Cu4Sb4SeS3Te4 (Pm)

Cu4Sb4SeS3Te4 was modelled from CuBiSeTe (R-3m) by replacing Bi by Sb, then replacing 75% of the Se by S in an ordered pattern.

VASP relaxed the cell in rev-vdW-DF2, with PBE PAW potentials (S, Cu, Se, Sb, Te), a 500 eV cutoff, Gaussian smearing of 0.02 eV. That geometry also served for the hybrid HSE06+D3(BJ) (VASP).

Computing times, on virtual CPUs of a shared Intel Xeon server
Method | k-points | One run
rev-vdW-DF2 (VASP) | 6×3×2 | 4.6 min on 12 CPUs
r2SCAN+D3(BJ) (VASP) | 6×3×2 | 9.2 min on 4 CPUs
HSE06+D3(BJ) (VASP) | 3×2×1 | 4.7 min on 6 CPUs
HSEsol (VASP) | 3×2×1 | 4.2 min on 6 CPUs
One run is the wall time to compute the 16-atom cell from scratch, at fixed geometry with those k-points, plus any analysis of its bands, orbitals and charges, which differs between methods.

Spin-orbit coupling is left out of the properties listed below, though the crystal holds Sb and Te. The formation energy's elemental references include the S8 molecule.

The crystal is monoclinic (Pm). Its primitive cell in extended XYZ format, in Å:
16
Lattice="-2.0713 -3.5876 0 -6.1966 3.5776 0.0036 2.0714 -1.1959 -13.4352" pbc="T T T"
Cu -4.115 2.376 -0.727
Cu -2.056 -1.205 -0.767
Cu -0.017 0.01 -12.718
Cu -4.131 -0.007 -12.704
S -4.135 2.387 -5.234
S -2.049 -1.208 -5.241
S 0.004 -0.002 -8.197
Se -4.146 0.002 -8.024
Te -0.009 -2.387 -11.599
Te -2.071 1.196 -11.55
Te -6.181 1.177 -1.881
Te -2.061 1.19 -1.898
Sb -4.178 2.412 -9.46
Sb -2.053 -1.207 -9.457
Sb 0.025 -0.014 -3.999
Sb -4.113 -0.017 -3.998

Band gap (eV): rev-vdW-DF2 gives 0.26, HSE06+D3(BJ) gives 0.83
Formation energy (eV/atom): rev-vdW-DF2 gives −0.118
Volume per atom (Å³): rev-vdW-DF2 gives 24.89

The rev-vdW-DF2 gap is so narrow that the bands may be crossed or inverted.

At 0 K, the machine-learned potential MACE-MPA-0+D3(BJ) finds no imaginary vibration in a supercell of 32 atoms.